Relaxed structures: TiWC

In TiWC, one Ti atom in 9 was replaced by Mg or Hf. All runs used one cell of 27 atoms, in which the atoms and the lattice relaxed.

TiWC (P3m1), relaxed in r2SCAN (VASP):
{"group": "P3m1", "cell": {"a": 3.001, "c": 4.818}, "sites": [["C", "1a", 0, 0, 0.0019], ["Ti", "1c", "2/3", "1/3", 0.2535], ["W", "1b", "1/3", "2/3", 0.7446]]}

Mg substituting for Ti in TiWC (P3m1), 1 in 9, relaxed in r2SCAN (VASP):
{"group": "R3m", "cell": {"a": 8.997, "c": 14.538}, "sites": [["C", "9b", 0.106, 0.553, 0.5536], ["C", "9b", 0.1096, 0.5548, 0.8908], ["C", "9b", 0.1099, 0.555, 0.2223], ["Mg", "3a", 0, 0, 0.9791], ["Ti", "3a", 0, 0, 0.3082], ["Ti", "3a", 0, 0, 0.6382], ["Ti", "18c", 0.0004, 0.3311, 0.9729], ["W", "9b", 0.2195, 0.1098, 0.8036], ["W", "9b", 0.2198, 0.1099, 0.1379], ["W", "9b", 0.2216, 0.4432, 0.1373]]}

Mg substituting for Ti in TiWC (P3m1), 1 in 9, relaxed in PBEsol (VASP):
{"group": "R3m", "cell": {"a": 8.945, "c": 14.451}, "sites": [["C", "9b", 0.1061, 0.5531, 0.5539], ["C", "9b", 0.1094, 0.5547, 0.8911], ["C", "9b", 0.1097, 0.5549, 0.2224], ["Mg", "3a", 0, 0, 0.9794], ["Ti", "3a", 0, 0, 0.3079], ["Ti", "3a", 0, 0, 0.6374], ["Ti", "18c", 0.0004, 0.3314, 0.9725], ["W", "9b", 0.2195, 0.1098, 0.8034], ["W", "9b", 0.2196, 0.1098, 0.1385], ["W", "9b", 0.2217, 0.4433, 0.1374]]}

Hf substituting for Ti in TiWC (P3m1), 1 in 9, relaxed in r2SCAN (VASP):
{"group": "R3m", "cell": {"a": 9.039, "c": 14.538}, "sites": [["C", "9b", 0.1081, 0.5541, 0.5553], ["C", "9b", 0.1108, 0.2216, 0.5555], ["C", "9b", 0.111, 0.222, 0.223], ["Hf", "3a", 0, 0, 0.978], ["Ti", "3a", 0, 0, 0.3068], ["Ti", "3a", 0, 0, 0.6393], ["Ti", "18c", 0.0022, 0.3338, 0.3063], ["W", "9b", 0.2214, 0.4427, 0.8053], ["W", "9b", 0.222, 0.4439, 0.1368], ["W", "9b", 0.222, 0.444, 0.4702]]}

Hf substituting for Ti in TiWC (P3m1), 1 in 9, relaxed in PBEsol (VASP):
{"group": "R3m", "cell": {"a": 8.984, "c": 14.462}, "sites": [["C", "9b", 0.1081, 0.5541, 0.5555], ["C", "9b", 0.1108, 0.2216, 0.5557], ["C", "9b", 0.111, 0.2219, 0.2231], ["Hf", "3a", 0, 0, 0.9784], ["Ti", "3a", 0, 0, 0.3064], ["Ti", "3a", 0, 0, 0.6388], ["Ti", "18c", 0.0023, 0.3339, 0.3059], ["W", "9b", 0.2214, 0.4427, 0.8055], ["W", "9b", 0.2219, 0.4437, 0.1369], ["W", "9b", 0.2221, 0.4442, 0.4704]]}
